ZrNiAl5 (P4/mmm)

This crystal was modelled from HfNiAl5 (P4/mmm) by replacing Hf by Sc, then replacing Sc by Zr.

How was it computed?
We optimised the atoms and lattice with plane-wave r2SCAN in VASP, keeping the symmetry. We then ran the hybrid HSE06 (VASP) on the result. For comparison we relaxed it with the machine-learned potential PET-OMat-S.

Computing times, on virtual CPUs of a shared Intel Xeon server
Method | k-points | One run
r2SCAN (VASP) | 9×9×6 | not given
r2SCAN (GPAW) | 9×9×6 | 5.2 min on 4 CPUs
rSCAN (VASP) | 9×9×6 | not given
OFR2 (VASP) | 9×9×6 | not given
HSE06 (VASP) | 8×8×6 | not given
PET-OMat-S | n/a | under 1 s on 1 CPU
One run is the wall time to compute the 7-atom cell from scratch, at fixed geometry with those k-points, plus any analysis of its bands, orbitals and charges, which differs between methods. HSE06 (VASP) takes its exact exchange from every second k-point along each axis.

The properties listed below are for a state with no moment on Ni. HSE06 tends to make a metal's bands too wide and its moments too large, so a GGA is often nearer to measurement. The density of states is a broadened average over interpolated bands, and can be 20% or more from the value at the Fermi level itself.

Where are the atoms?
The crystal is tetragonal (P4/mmm). Its primitive cell in JSON:
{"lattice_angstrom": [[4.1079, 0.0, 0.0], [0.0, 4.1079, 0.0], [0.0, 0.0, 6.6624]], "species": ["Al", "Al", "Al", "Al", "Al", "Ni", "Zr"], "fractional": [[0.5, 0.5, 0.0], [0.0, 0.5, 0.3032], [0.0, 0.5, 0.6968], [0.5, 0.0, 0.3032], [0.5, 0.0, 0.6968], [0.0, 0.0, 0.5], [0.0, 0.0, 0.0]]}

What does the calculation predict?
Property | r2SCAN | HSE06 | PET-OMat-S
Formation energy (eV/atom) | −0.516 | n/a | −0.481
Volume per atom (Å³) | 16.06 | n/a | 16.33
Bulk modulus (GPa) | n/a | n/a | 107
Density of states at E_F (states/eV per atom) | 0.32 | 0.25 | n/a

It has no band gap in r2SCAN, and the states at the Fermi level are mainly Zr d, Ni d and Al p. It has none in HSE06 either. RPA@r2SCAN in the program VASP has no result, as it didn't converge within the allowed steps.

What is known of its stability?
At 0 K, PET-OMat-S finds no imaginary vibration in a supercell of 56 atoms.